Crystal record: AuCu2Al (P21/m)

AuCu2Al was modelled from PdCu2Al (P4/mmm) by replacing Pd by Au, then relaxing it anew from a structure of space group P21/m.

Method
r2SCAN: meta-GGA DFT (VASP), gave the structure
PET-OMAD-S: machine-learned potential, relaxed for itself

Computing times, on virtual CPUs of a shared Intel Xeon server
Method | k-points | One run
r2SCAN (VASP) | 7×10×7 | not given
r2SCAN (GPAW) | 7×10×7 | 3.7 min on 8 CPUs
TM (VASP) | 7×10×7 | not given
PET-OMAD-S | n/a | under 1 s on 1 CPU
One run is the wall time to compute the 8-atom cell from scratch, at fixed geometry with those k-points, plus any analysis of its bands, orbitals and charges, which differs between methods.

The density of states is a broadened average over interpolated bands, and can be 20% or more from the value at the Fermi level itself.

Structure
The crystal is monoclinic (P21/m). Its primitive cell in extended XYZ format, in Å:
8
Lattice="5.2971 0 -0.2082 0 3.8785 0 -0.3505 0 5.3851" pbc="T T T"
Al 0.464 2.909 4.519
Al 4.483 0.97 0.658
Cu 0.495 2.909 2.036
Cu 4.452 0.97 3.141
Cu 3.19 2.909 1.944
Cu 1.757 0.97 3.233
Au 3.187 2.909 4.586
Au 1.759 0.97 0.591

Properties
Property | Method and value
Formation energy (eV/atom) | r2SCAN gives −0.204, PET-OMAD-S gives −0.210
Volume per atom (Å³) | r2SCAN gives 13.79, PET-OMAD-S gives 13.61
Bulk modulus (GPa) | PET-OMAD-S gives 134
Density of states at E_F (states/eV per atom) | r2SCAN gives 0.26

It has no band gap in r2SCAN.

Stability
At 0 K, PET-OMAD-S finds no imaginary vibration in a supercell of 64 atoms. In r2SCAN another structure, of space group P4/mmm, lies 25 meV/atom lower.